Relaxed structures: NbN

A uniaxial stress strained NbN along [11-20]. Positive strain is tensile. The atoms and the rest of the lattice relaxed, so that the only stress is the imposed one.

NbN (P63/mmc), relaxed in optPBE-vdW (VASP):
{"group": "P6_3/mmc", "cell": {"a": 2.988, "c": 5.602}, "sites": [["N", "2a", 0, 0, 0], ["Nb", "2c", "1/3", "2/3", 0.25]]}

NbN (P63/mmc), relaxed in optB88-vdW (SIESTA):
{"group": "P6_3/mmc", "cell": {"a": 2.99, "c": 5.614}, "sites": [["N", "2a", 0, 0, 0], ["Nb", "2c", "1/3", "2/3", 0.25]]}

NbN (P63/mmc), -1.5% uniaxial strain along [11-20], relaxed in r2SCAN (our DFT code):
{"group": "Cmcm", "cell": {"a": 2.925, "b": 5.169, "c": 5.595}, "sites": [["N", "4a", 0, 0, 0], ["Nb", "4c", 0, 0.3323, 0.25]]}

NbN (P63/mmc), -1.5% uniaxial strain along [11-20], relaxed in PBEsol (our DFT code):
{"group": "Cmcm", "cell": {"a": 2.914, "b": 5.148, "c": 5.523}, "sites": [["N", "4a", 0, 0, 0], ["Nb", "4c", 0, 0.3321, 0.25]]}

NbN (P63/mmc), -1.5% uniaxial strain along [11-20], relaxed in optPBE-vdW (VASP):
{"group": "Cmcm", "cell": {"a": 2.943, "b": 5.2, "c": 5.617}, "sites": [["N", "4a", 0, 0, 0], ["Nb", "4c", 0, 0.3323, 0.25]]}

NbN (P63/mmc), -1.5% uniaxial strain along [11-20], relaxed in optB88-vdW (SIESTA):
{"group": "Cmcm", "cell": {"a": 2.945, "b": 5.203, "c": 5.629}, "sites": [["N", "4a", 0, 0, 0], ["Nb", "4c", 0, 0.3322, 0.25]]}

NbN (P63/mmc), +1.5% uniaxial strain along [11-20], relaxed in r2SCAN (our DFT code):
{"group": "Cmcm", "cell": {"a": 3.014, "b": 5.119, "c": 5.567}, "sites": [["N", "4a", 0, 0, 0], ["Nb", "4c", 0, 0.3342, 0.75]]}

NbN (P63/mmc), +1.5% uniaxial strain along [11-20], relaxed in PBEsol (our DFT code):
{"group": "Cmcm", "cell": {"a": 3.003, "b": 5.102, "c": 5.491}, "sites": [["N", "4a", 0, 0, 0], ["Nb", "4c", 0, 0.3343, 0.75]]}

NbN (P63/mmc), +1.5% uniaxial strain along [11-20], relaxed in optPBE-vdW (VASP):
{"group": "Cmcm", "cell": {"a": 3.033, "b": 5.152, "c": 5.587}, "sites": [["N", "4a", 0, 0, 0], ["Nb", "4c", 0, 0.3342, 0.75]]}

NbN (P63/mmc), +1.5% uniaxial strain along [11-20], relaxed in optB88-vdW (SIESTA):
{"group": "Cmcm", "cell": {"a": 3.035, "b": 5.156, "c": 5.598}, "sites": [["N", "4a", 0, 0, 0], ["Nb", "4c", 0, 0.3344, 0.75]]}

NbN (P63/mmc), +3% uniaxial strain along [11-20], relaxed in r2SCAN (our DFT code):
{"group": "Cmcm", "cell": {"a": 3.059, "b": 5.096, "c": 5.554}, "sites": [["N", "4a", 0, 0, 0], ["Nb", "4c", 0, 0.3347, 0.75]]}

NbN (P63/mmc), +3% uniaxial strain along [11-20], relaxed in PBEsol (our DFT code):
{"group": "Cmcm", "cell": {"a": 3.048, "b": 5.078, "c": 5.478}, "sites": [["N", "4a", 0, 0, 0], ["Nb", "4c", 0, 0.3351, 0.75]]}

NbN (P63/mmc), +3% uniaxial strain along [11-20], relaxed in optPBE-vdW (VASP):
{"group": "Cmcm", "cell": {"a": 3.078, "b": 5.129, "c": 5.574}, "sites": [["N", "4a", 0, 0, 0], ["Nb", "4c", 0, 0.3349, 0.75]]}

NbN (P63/mmc), +3% uniaxial strain along [11-20], relaxed in optB88-vdW (SIESTA):
{"group": "Cmcm", "cell": {"a": 3.08, "b": 5.133, "c": 5.583}, "sites": [["N", "4a", 0, 0, 0], ["Nb", "4c", 0, 0.3353, 0.75]]}

NbN (P63/mmc), +3% uniaxial strain along [11-20], other dimensions held, relaxed in r2SCAN (our DFT code):
{"group": "Cmcm", "cell": {"a": 3.059, "b": 5.143, "c": 5.581}, "sites": [["N", "4a", 0, 0, 0], ["Nb", "4c", 0, 0.3342, 0.75]]}

NbN (P63/mmc), +3% uniaxial strain along [11-20], other dimensions held, relaxed in PBEsol (our DFT code):
{"group": "Cmcm", "cell": {"a": 3.048, "b": 5.125, "c": 5.506}, "sites": [["N", "4a", 0, 0, 0], ["Nb", "4c", 0, 0.3345, 0.75]]}

NbN (P63/mmc), +3% uniaxial strain along [11-20], other dimensions held, relaxed in optPBE-vdW (VASP):
{"group": "Cmcm", "cell": {"a": 3.078, "b": 5.176, "c": 5.602}, "sites": [["N", "4a", 0, 0, 0], ["Nb", "4c", 0, 0.3343, 0.75]]}

NbN (P63/mmc), +3% uniaxial strain along [11-20], other dimensions held, relaxed in optB88-vdW (SIESTA):
{"group": "Cmcm", "cell": {"a": 3.08, "b": 5.179, "c": 5.614}, "sites": [["N", "4a", 0, 0, 0], ["Nb", "4c", 0, 0.3345, 0.75]]}
